Relaxed structures: Ru2CoSn

In Ru2CoSn, one Ru atom in 16 was replaced by Mn, Mo or Ag. All runs used one cell of 32 atoms, in which the atoms and the lattice relaxed.

Ru2CoSn (Fm-3m), spin-polarized, relaxed in PBE (VASP):
{"group": "Fm-3m", "cell": {"a": 6.198}, "sites": [["Co", "4a", 0, 0, 0], ["Ru", "8c", 0.25, 0.25, 0.25], ["Sn", "4b", 0, 0, 0.5]]}

Mn substituting for Ru in Ru2CoSn (Fm-3m), 1 in 16, spin-polarized, relaxed in PBE (VASP):
{"group": "F-43m", "cell": {"a": 12.394}, "sites": [["Co", "16e", 0.1214, 0.1214, 0.1214], ["Co", "16e", 0.1245, 0.1245, 0.6245], ["Mn", "4a", 0, 0, 0], ["Ru", "4b", 0, 0, 0.5], ["Ru", "4c", 0.25, 0.25, 0.25], ["Ru", "4d", 0.25, 0.25, 0.75], ["Ru", "24f", 0, 0, 0.2491], ["Ru", "24g", 0.0003, 0.25, 0.25], ["Sn", "16e", 0.1256, 0.1256, 0.3744], ["Sn", "16e", 0.1262, 0.1262, 0.8738]]}

Mo substituting for Ru in Ru2CoSn (Fm-3m), 1 in 16, spin-polarized, relaxed in PBE (VASP) (doubtful):
{"group": "F-43m", "cell": {"a": 12.403}, "sites": [["Co", "16e", 0.123, 0.123, 0.123], ["Co", "16e", 0.1234, 0.1234, 0.6234], ["Mo", "4a", 0, 0, 0], ["Ru", "4b", 0, 0, 0.5], ["Ru", "4c", 0.25, 0.25, 0.25], ["Ru", "4d", 0.25, 0.25, 0.75], ["Ru", "24f", 0, 0, 0.2466], ["Ru", "24g", 0.0013, 0.25, 0.25], ["Sn", "16e", 0.125, 0.125, 0.375], ["Sn", "16e", 0.1286, 0.1286, 0.8714]]}

Ag substituting for Ru in Ru2CoSn (Fm-3m), 1 in 16, spin-polarized, relaxed in PBE (VASP):
{"group": "F-43m", "cell": {"a": 12.428}, "sites": [["Ag", "4a", 0, 0, 0], ["Co", "16e", 0.1244, 0.1244, 0.6244], ["Co", "16e", 0.1277, 0.1277, 0.1277], ["Ru", "4b", 0, 0, 0.5], ["Ru", "4c", 0.25, 0.25, 0.25], ["Ru", "4d", 0.25, 0.25, 0.75], ["Ru", "24f", 0, 0, 0.2487], ["Ru", "24g", 0.0007, 0.25, 0.25], ["Sn", "16e", 0.1247, 0.1247, 0.3753], ["Sn", "16e", 0.1273, 0.1273, 0.8727]]}
